Relaxed structures: BaPdAg2In4

Films of BaPdAg2In4 with (10-10) faces were cut to different thicknesses. Each has the bulk's composition, and bare surfaces. Indices refer to the conventional cell of the ordered crystal (R-3m). The in-plane lattice was held at the bulk's, and all atoms relaxed.

BaPdAg2In4 (R-3m), relaxed in PBEsol:
{"group": "R-3m", "cell": {"a": 4.648, "c": 30.493}, "sites": [["Ag", "6c", 0, 0, 0.2335], ["Ba", "3a", 0, 0, 0], ["In", "6c", 0, 0, 0.1345], ["In", "6c", 0, 0, 0.4066], ["Pd", "3b", 0, 0, 0.5]]}

The (10-10) surface of BaPdAg2In4 (R-3m), 4.0 Å film, relaxed in r2SCAN:
24
Lattice="31.106 0 0 0 4.6851 0 0 0 15.6835" pbc="T T F"
In 28.401 2.343 5.316
In 24.718 0 6.313
Ag 3.965 2.343 6.272
In 22.959 2.343 6.285
Pd 25.905 2.343 6.305
Ag 27.693 0 6.71
In 6.731 2.343 6.708
Ag 17.097 2.343 6.999
In 14.206 2.343 7.102
In 2.555 0 7.158
Ba 30.991 2.343 7.626
Pd 5.184 0 7.842
Ba 20.737 0 7.842
Ba 10.484 2.343 8.057
In 7.814 0 8.525
In 27.269 2.343 8.582
Ag 24.378 2.343 8.684
Ag 13.781 0 8.974
In 3.637 2.343 8.975
In 16.757 0 9.37
Ag 6.404 2.343 9.412
Pd 15.57 2.343 9.378
In 18.516 2.343 9.399
In 13.073 2.343 10.367

The (10-10) surface of BaPdAg2In4 (R-3m), 4.0 Å film, relaxed in PBEsol:
24
Lattice="30.4929 0 0 0 4.648 0 0 0 15.6835" pbc="T T F"
In 27.871 2.324 5.349
In 22.441 2.324 6.145
Ag 3.864 2.324 6.321
Pd 25.371 2.324 6.273
In 24.205 0 6.652
In 6.616 2.324 6.672
Ag 27.172 0 6.781
In 14.023 2.324 7.062
Ag 16.899 2.324 7.082
In 2.457 0 7.167
Ba 30.328 2.324 7.728
Pd 5.082 0 7.842
Ba 20.329 0 7.842
Ba 10.329 2.324 7.956
In 7.707 0 8.516
Ag 23.758 2.324 8.602
In 26.634 2.324 8.621
Ag 13.485 0 8.902
In 16.452 0 9.031
In 3.549 2.324 9.011
Ag 6.301 2.324 9.362
Pd 15.286 2.324 9.41
In 18.217 2.324 9.539
In 12.787 2.324 10.334

The (10-10) surface of BaPdAg2In4 (R-3m), 5.4 Å film, relaxed in r2SCAN:
32
Lattice="31.106 0 0 0 4.6851 0 0 0 17.0252" pbc="T T F"
In 15.909 0 5.825
In 28.034 2.343 5.963
Ba 10.464 2.343 6.623
In 14.155 2.343 6.569
In 25.113 0 6.697
Ag 17.166 2.343 6.752
In 23.287 2.343 6.901
In 6.02 2.343 6.995
Ag 28 0 7.389
In 8.01 0 7.546
In 2.485 0 7.583
Ag 12.956 0 7.632
Pd 26.014 2.343 7.677
Pd 5.232 0 7.976
Ag 17.144 0 8.408
Ba 30.796 2.343 8.393
Ba 21.048 0 8.632
Ag 3.593 2.343 8.617
Pd 15.506 2.343 9.05
Pd 25.83 0 9.348
Ag 7.781 2.343 9.394
In 18.253 2.343 9.443
In 12.727 2.343 9.48
Ag 23.843 2.343 9.636
In 14.717 0 10.03
In 28.556 0 10.124
Ag 3.572 0 10.273
In 26.73 2.343 10.328
Ba 10.273 0 10.402
In 6.582 0 10.456
In 23.809 0 11.063
In 4.828 2.343 11.2

The (10-10) surface of BaPdAg2In4 (R-3m), 5.4 Å film, relaxed in PBEsol:
32
Lattice="30.4929 0 0 0 4.648 0 0 0 17.0252" pbc="T T F"
In 15.692 0 5.962
In 27.593 2.324 6.029
In 13.929 2.324 6.626
In 24.643 0 6.681
Ba 10.289 2.324 6.672
Ag 16.922 2.324 6.885
In 22.828 2.324 6.856
In 5.912 2.324 6.957
Ag 27.474 0 7.445
In 2.362 0 7.453
In 7.868 0 7.548
Ag 12.71 0 7.661
Pd 25.537 2.324 7.689
Pd 5.094 0 7.902
Ag 16.872 0 8.529
Ba 20.614 0 8.527
Ag 3.457 2.324 8.496
Ba 30.207 2.324 8.498
Pd 15.234 2.324 9.123
Pd 25.285 0 9.336
Ag 7.618 2.324 9.364
In 12.461 2.324 9.477
In 17.967 2.324 9.572
Ag 23.347 2.324 9.58
Ag 3.407 0 10.14
In 14.416 0 10.068
In 27.993 0 10.17
In 26.179 2.324 10.344
In 6.399 0 10.399
Ba 10.039 0 10.354
In 23.228 0 10.997
In 4.637 2.324 11.064

The (10-10) surface of BaPdAg2In4 (R-3m), 6.7 Å film, relaxed in r2SCAN:
40
Lattice="31.106 0 0 0 4.6851 0 0 0 18.3669" pbc="T T F"
In 23.241 2.343 5.887
Ag 17.066 2.343 6.4
Ag 3.733 2.343 6.519
In 28.398 2.343 6.483
In 14.219 2.343 6.579
In 6.545 2.343 6.826
Pd 25.716 2.343 6.792
Ba 10.529 2.343 6.87
Ba 20.633 0 7.388
In 2.486 0 7.503
Pd 5.295 0 7.793
In 16.288 0 7.758
In 24.85 0 7.866
In 8.126 0 7.978
Ag 13.245 0 7.996
Ag 28.103 0 8.05
Ag 23.139 2.343 8.742
In 18.346 2.343 8.846
Ba 0 2.343 9.183
In 4.296 2.343 9.159
Pd 15.553 2.343 9.183
In 26.81 2.343 9.208
In 12.76 2.343 9.521
Ag 7.967 2.343 9.625
Ag 3.003 0 10.317
Ag 17.861 0 10.371
In 22.98 0 10.389
In 6.256 0 10.501
In 14.818 0 10.609
Pd 25.811 0 10.574
In 28.62 0 10.864
Ba 10.473 0 10.979
Ba 20.577 2.343 11.497
In 24.561 2.343 11.541
Pd 5.39 2.343 11.575
In 16.887 2.343 11.788
Ag 27.374 2.343 11.848
In 2.708 2.343 11.884
Ag 14.04 2.343 11.967
In 7.865 2.343 12.48

The (10-10) surface of BaPdAg2In4 (R-3m), 6.7 Å film, relaxed in PBEsol:
40
Lattice="30.4929 0 0 0 4.648 0 0 0 18.3669" pbc="T T F"
In 22.75 2.324 5.923
Ag 16.792 2.324 6.445
Ag 3.615 2.324 6.547
In 27.921 2.324 6.525
In 13.961 2.324 6.572
In 6.428 2.324 6.778
Ba 10.319 2.324 6.84
Pd 25.247 2.324 6.78
Ba 20.244 0 7.443
In 2.393 0 7.552
Pd 5.197 0 7.783
In 15.997 0 7.771
In 24.326 0 7.827
In 8.005 0 7.982
Ag 12.98 0 7.969
Ag 27.41 0 8.02
Ag 22.773 2.324 8.782
In 18.029 2.324 8.89
In 4.283 2.324 9.142
Ba 0 2.324 9.183
Pd 15.246 2.324 9.183
In 26.21 2.324 9.225
In 12.464 2.324 9.477
Ag 7.72 2.324 9.585
Ag 3.083 0 10.347
Ag 17.513 0 10.398
In 22.488 0 10.385
In 6.167 0 10.54
In 14.496 0 10.596
Pd 25.296 0 10.584
In 28.1 0 10.815
Ba 10.249 0 10.924
Ba 20.174 2.324 11.527
Pd 5.246 2.324 11.587
In 24.064 2.324 11.589
In 2.572 2.324 11.842
In 16.532 2.324 11.795
Ag 26.878 2.324 11.82
Ag 13.701 2.324 11.922
In 7.743 2.324 12.444
